Relaxed structures: Pt2RhAl

In Pt2RhAl, every Pt atom was replaced by Co, Ni or Pd. Each began in the structure of Pt2RhAl, and the atoms and the lattice relaxed within its symmetry.

Pt2RhAl (P4/mmm), relaxed in r2SCAN-L (VASP):
{"group": "P4/mmm", "cell": {"a": 3.859, "c": 3.931}, "sites": [["Al", "1c", 0.5, 0.5, 0], ["Pt", "2e", 0, 0.5, 0.5], ["Rh", "1a", 0, 0, 0]]}

Pt2RhAl (P4/mmm), relaxed in HISS (our DFT code):
{"group": "P4/mmm", "cell": {"a": 3.804, "c": 3.887}, "sites": [["Al", "1c", 0.5, 0.5, 0], ["Pt", "2e", 0, 0.5, 0.5], ["Rh", "1a", 0, 0, 0]]}

Co2RhAl (P4/mmm), spin-polarized, unstable to distortion according to a learned potential, relaxed in r2SCAN+rVV10 (our DFT code):
{"group": "P4/mmm", "cell": {"a": 3.58, "c": 3.866}, "sites": [["Al", "1c", 0.5, 0.5, 0], ["Co", "2e", 0, 0.5, 0.5], ["Rh", "1a", 0, 0, 0]]}

Co2RhAl (P4/mmm), spin-polarized, unstable to distortion according to a learned potential, relaxed in r2SCAN-L (VASP):
{"group": "P4/mmm", "cell": {"a": 3.556, "c": 3.934}, "sites": [["Al", "1c", 0.5, 0.5, 0], ["Co", "2e", 0, 0.5, 0.5], ["Rh", "1a", 0, 0, 0]]}

Co2RhAl (P4/mmm), spin-polarized, unstable to distortion according to a learned potential, relaxed in HSE06 (our DFT code):
{"group": "P4/mmm", "cell": {"a": 3.592, "c": 3.949}, "sites": [["Al", "1c", 0.5, 0.5, 0], ["Co", "2e", 0, 0.5, 0.5], ["Rh", "1a", 0, 0, 0]]}

Co2RhAl (P4/mmm), spin-polarized, unstable to distortion according to a learned potential, relaxed in HISS (our DFT code):
{"group": "P4/mmm", "cell": {"a": 3.586, "c": 3.967}, "sites": [["Al", "1c", 0.5, 0.5, 0], ["Co", "2e", 0, 0.5, 0.5], ["Rh", "1a", 0, 0, 0]]}

Ni2RhAl (P4/mmm), spin-polarized, relaxed in PBEsol (our DFT code):
{"group": "P4/mmm", "cell": {"a": 3.561, "c": 3.739}, "sites": [["Al", "1c", 0.5, 0.5, 0], ["Ni", "2e", 0, 0.5, 0.5], ["Rh", "1a", 0, 0, 0]]}

Ni2RhAl (P4/mmm), spin-polarized, relaxed in r2SCAN+rVV10 (our DFT code):
{"group": "P4/mmm", "cell": {"a": 3.548, "c": 3.781}, "sites": [["Al", "1c", 0.5, 0.5, 0], ["Ni", "2e", 0, 0.5, 0.5], ["Rh", "1a", 0, 0, 0]]}

Ni2RhAl (P4/mmm), spin-polarized, relaxed in r2SCAN-L (VASP):
{"group": "P4/mmm", "cell": {"a": 3.586, "c": 3.783}, "sites": [["Al", "1c", 0.5, 0.5, 0], ["Ni", "2e", 0, 0.5, 0.5], ["Rh", "1a", 0, 0, 0]]}

Ni2RhAl (P4/mmm), spin-polarized, relaxed in HSE06 (our DFT code) (doubtful: it relaxed to a cell whose proportions differ from the given one's by over 8%):
{"group": "P4/mmm", "cell": {"a": 3.498, "c": 4.036}, "sites": [["Al", "1c", 0.5, 0.5, 0], ["Ni", "2e", 0, 0.5, 0.5], ["Rh", "1a", 0, 0, 0]]}

Ni2RhAl (P4/mmm), spin-polarized, relaxed in HISS (our DFT code) (doubtful: it relaxed to a cell whose proportions differ from the given one's by over 8%):
{"group": "P4/mmm", "cell": {"a": 3.52, "c": 4.086}, "sites": [["Al", "1c", 0.5, 0.5, 0], ["Ni", "2e", 0, 0.5, 0.5], ["Rh", "1a", 0, 0, 0]]}

Pd2RhAl (P4/mmm), relaxed in PBEsol (our DFT code):
{"group": "P4/mmm", "cell": {"a": 3.778, "c": 3.923}, "sites": [["Al", "1c", 0.5, 0.5, 0], ["Pd", "2e", 0, 0.5, 0.5], ["Rh", "1a", 0, 0, 0]]}

Pd2RhAl (P4/mmm), relaxed in optB86b-vdW (VASP):
{"group": "P4/mmm", "cell": {"a": 3.8, "c": 3.952}, "sites": [["Al", "1c", 0.5, 0.5, 0], ["Pd", "2e", 0, 0.5, 0.5], ["Rh", "1a", 0, 0, 0]]}

Pd2RhAl (P4/mmm), relaxed in r2SCAN+rVV10 (our DFT code):
{"group": "P4/mmm", "cell": {"a": 3.783, "c": 3.937}, "sites": [["Al", "1c", 0.5, 0.5, 0], ["Pd", "2e", 0, 0.5, 0.5], ["Rh", "1a", 0, 0, 0]]}

Pd2RhAl (P4/mmm), relaxed in r2SCAN-L (VASP):
{"group": "P4/mmm", "cell": {"a": 3.817, "c": 3.975}, "sites": [["Al", "1c", 0.5, 0.5, 0], ["Pd", "2e", 0, 0.5, 0.5], ["Rh", "1a", 0, 0, 0]]}

Pd2RhAl (P4/mmm), relaxed in HSE06 (our DFT code):
{"group": "P4/mmm", "cell": {"a": 3.794, "c": 3.927}, "sites": [["Al", "1c", 0.5, 0.5, 0], ["Pd", "2e", 0, 0.5, 0.5], ["Rh", "1a", 0, 0, 0]]}

Pd2RhAl (P4/mmm), relaxed in HISS (our DFT code):
{"group": "P4/mmm", "cell": {"a": 3.796, "c": 3.901}, "sites": [["Al", "1c", 0.5, 0.5, 0], ["Pd", "2e", 0, 0.5, 0.5], ["Rh", "1a", 0, 0, 0]]}

Ni2RhAl (P4/mmm), held on the lattice of Pt2RhAl, spin-polarized, relaxed in r2SCAN (our DFT code):
{"group": "P4/mmm", "cell": {"a": 3.831, "c": 3.91}, "sites": [["Al", "1c", 0.5, 0.5, 0], ["Ni", "2e", 0, 0.5, 0.5], ["Rh", "1a", 0, 0, 0]]}

Ni2RhAl (P4/mmm), held on the lattice of Pt2RhAl, spin-polarized, relaxed in PBEsol (our DFT code):
{"group": "P4/mmm", "cell": {"a": 3.815, "c": 3.896}, "sites": [["Al", "1c", 0.5, 0.5, 0], ["Ni", "2e", 0, 0.5, 0.5], ["Rh", "1a", 0, 0, 0]]}

Ni2RhAl (P4/mmm), held on the lattice of Pt2RhAl, spin-polarized, relaxed in r2SCAN+rVV10 (our DFT code):
{"group": "P4/mmm", "cell": {"a": 3.821, "c": 3.899}, "sites": [["Al", "1c", 0.5, 0.5, 0], ["Ni", "2e", 0, 0.5, 0.5], ["Rh", "1a", 0, 0, 0]]}

Ni2RhAl (P4/mmm), held on the lattice of Pt2RhAl, spin-polarized, relaxed in HSE06 (our DFT code):
{"group": "P4/mmm", "cell": {"a": 3.816, "c": 3.902}, "sites": [["Al", "1c", 0.5, 0.5, 0], ["Ni", "2e", 0, 0.5, 0.5], ["Rh", "1a", 0, 0, 0]]}

Ni2RhAl (P4/mmm), held on the lattice of Pt2RhAl, spin-polarized, relaxed in HISS (our DFT code):
{"group": "P4/mmm", "cell": {"a": 3.804, "c": 3.887}, "sites": [["Al", "1c", 0.5, 0.5, 0], ["Ni", "2e", 0, 0.5, 0.5], ["Rh", "1a", 0, 0, 0]]}
